Relaxed structures: Y3TaPd12

One point defect at a time was put into Y3TaPd12: Pd vacancy (site 1 of 5); Pd vacancy (site 2 of 5). The perfect cell has 32 atoms. Its lattice was held, and the atoms relaxed.

Y3TaPd12 (P4/mmm), relaxed in r2SCAN:
{"group": "P4/mmm", "cell": {"a": 4.051, "c": 16.211}, "sites": [["Pd", "1c", 0.5, 0.5, 0], ["Pd", "1d", 0.5, 0.5, 0.5], ["Pd", "2h", 0.5, 0.5, 0.258], ["Pd", "4i", 0, 0.5, 0.1281], ["Pd", "4i", 0, 0.5, 0.3867], ["Ta", "1b", 0, 0, 0.5], ["Y", "1a", 0, 0, 0], ["Y", "2g", 0, 0, 0.2512]]}

Y3TaPd12 (P4/mmm), relaxed in PBEsol:
{"group": "P4/mmm", "cell": {"a": 4.016, "c": 16.09}, "sites": [["Pd", "1c", 0.5, 0.5, 0], ["Pd", "1d", 0.5, 0.5, 0.5], ["Pd", "2h", 0.5, 0.5, 0.2575], ["Pd", "4i", 0, 0.5, 0.1279], ["Pd", "4i", 0, 0.5, 0.3859], ["Ta", "1b", 0, 0, 0.5], ["Y", "1a", 0, 0, 0], ["Y", "2g", 0, 0, 0.251]]}

A neutral Pd vacancy (site 1 of 5) in Y3TaPd12 (P4/mmm), 32-atom cell, relaxed in r2SCAN:
{"group": "I4/mmm", "cell": {"a": 5.73, "c": 32.422}, "sites": [["Pd", "2b", 0, 0, 0.5], ["Pd", "4e", 0, 0, 0.1282], ["Pd", "4e", 0, 0, 0.25], ["Pd", "4e", 0, 0, 0.3709], ["Pd", "16m", 0.2493, 0.2493, 0.0636], ["Pd", "16m", 0.2499, 0.2499, 0.1933], ["Ta", "4d", 0, 0.5, 0.25], ["Y", "4c", 0, 0.5, 0], ["Y", "8g", 0, 0.5, 0.1256]]}

A neutral Pd vacancy (site 1 of 5) in Y3TaPd12 (P4/mmm), 32-atom cell, relaxed in PBEsol:
{"group": "I4/mmm", "cell": {"a": 5.68, "c": 32.18}, "sites": [["Pd", "2b", 0, 0, 0.5], ["Pd", "4e", 0, 0, 0.128], ["Pd", "4e", 0, 0, 0.25], ["Pd", "4e", 0, 0, 0.3711], ["Pd", "16m", 0.2495, 0.2495, 0.0636], ["Pd", "16m", 0.2499, 0.2499, 0.1928], ["Ta", "4d", 0, 0.5, 0.25], ["Y", "4c", 0, 0.5, 0], ["Y", "8g", 0, 0.5, 0.1255]]}

A neutral Pd vacancy (site 2 of 5) in Y3TaPd12 (P4/mmm), 32-atom cell, relaxed in r2SCAN:
{"group": "I4/mmm", "cell": {"a": 5.73, "c": 32.422}, "sites": [["Pd", "2a", 0, 0, 0], ["Pd", "4e", 0, 0, 0.1192], ["Pd", "4e", 0, 0, 0.2501], ["Pd", "4e", 0, 0, 0.3807], ["Pd", "16m", 0.243, 0.243, 0.446], ["Pd", "16m", 0.2499, 0.2499, 0.1853], ["Ta", "4c", 0, 0.5, 0], ["Y", "4d", 0, 0.5, 0.25], ["Y", "8g", 0, 0.5, 0.1234]]}

A neutral Pd vacancy (site 2 of 5) in Y3TaPd12 (P4/mmm), 32-atom cell, relaxed in PBEsol:
{"group": "I4/mmm", "cell": {"a": 5.68, "c": 32.18}, "sites": [["Pd", "2a", 0, 0, 0], ["Pd", "4e", 0, 0, 0.1196], ["Pd", "4e", 0, 0, 0.2501], ["Pd", "4e", 0, 0, 0.3804], ["Pd", "16m", 0.2435, 0.2435, 0.4454], ["Pd", "16m", 0.2499, 0.2499, 0.1853], ["Ta", "4c", 0, 0.5, 0], ["Y", "4d", 0, 0.5, 0.25], ["Y", "8g", 0, 0.5, 0.1235]]}
